Cubic FeCoPt2 from first principles

This crystal was built from FeCoNi2 (F-43m; itself made from Ni3Fe by substitution) by replacing Ni by Pt.

We optimised the atoms and lattice with plane-wave PBE, keeping the symmetry. For comparison we relaxed it with the machine-learned potential PET-OMat-S and r2SCAN.

Computing times, on virtual CPUs of a shared Intel Xeon (Granite Rapids) server
Method | k-points | One run
PBE | 12×12×12 | 2 min on 1 CPU
r2SCAN | 12×12×12 | 1.9 min on 1 CPU
PET-OMat-S | n/a | under 1 s on 1 CPU
One run is the wall time to compute the 4-atom cell from scratch, at fixed geometry with those k-points, plus any analysis of its bands, orbitals and charges, which differs between methods.

A machine-learned potential finds that this structure, once disturbed, distorts and gains at least 172 meV per atom. The density of states is a broadened average over interpolated bands, and can be 20% or more from the value at the Fermi level itself. The Fermi velocity is from interpolated bands, which at times puts it 10 to 20% too low. Bulk FeCoPt2 was computed with parallel spins. At its relaxed geometry under PBE, the lower of two antiparallel starts ends about 130 meV per magnetic atom higher, and no other order was tried.

The crystal is cubic (F-43m). Its primitive cell in extended XYZ format, in Å:
4
Lattice="0 3.0479 3.0479 3.0479 0 3.0479 3.0479 3.0479 0" pbc="T T T"
Fe 0 0 0
Co 4.572 4.572 4.572
Pt 1.524 1.524 1.524
Pt 3.048 3.048 3.048

Property | PBE | PET-OMat-S | r2SCAN
Formation energy (eV/atom) | 0.035 | 0.028 | −0.080
Spin moment per atom (μB) | 1.36 | n/a | 1.45
Volume per atom (Å³) | 14.16 | 14.14 | 14.00
Density of states at E_F (states/eV per atom) | 1.05 | n/a | 0.79
Mean Fermi velocity (10⁵ m/s) | 2.7 | n/a | 3.8

It has no band gap in PBE, and the states at the Fermi level are mainly Co d and Pt d. The force field EAM disagrees on the volume per atom, giving 12.31 Å³.

At 0 K, PET-OMat-S finds it unstable against strain. In PBE it is unstable against its elements.